Relaxed structures: CoPt

A uniaxial stress strained CoPt along [0001]. Positive strain is tensile. Indices refer to the conventional cell of the ordered crystal (R-3m). On the cubic axes of the simpler crystal in which Co and Pt aren't told apart, [0001] is of the type <111>. The atoms and the rest of the lattice relaxed, so that the only stress is the imposed one.

CoPt (R-3m), -1.5% uniaxial strain along [0001], spin-polarized, relaxed in PBEsol (VASP):
{"group": "R-3m", "cell": {"a": 2.673, "c": 12.55}, "sites": [["Co", "3a", 0, 0, 0], ["Pt", "3b", 0, 0, 0.5]]}

CoPt (R-3m), -3% uniaxial strain along [0001], spin-polarized, relaxed in PBEsol (VASP):
{"group": "R-3m", "cell": {"a": 2.685, "c": 12.358}, "sites": [["Co", "3a", 0, 0, 0], ["Pt", "3b", 0, 0, 0.5]]}

CoPt (R-3m), -4.5% uniaxial strain along [0001], spin-polarized, relaxed in PBEsol (VASP):
{"group": "R-3m", "cell": {"a": 2.698, "c": 12.167}, "sites": [["Co", "3a", 0, 0, 0], ["Pt", "3b", 0, 0, 0.5]]}

CoPt (R-3m), -4.5% uniaxial strain along [0001], other dimensions held, spin-polarized, relaxed in PBEsol (VASP):
{"group": "R-3m", "cell": {"a": 2.664, "c": 12.167}, "sites": [["Co", "3a", 0, 0, 0], ["Pt", "3b", 0, 0, 0.5]]}
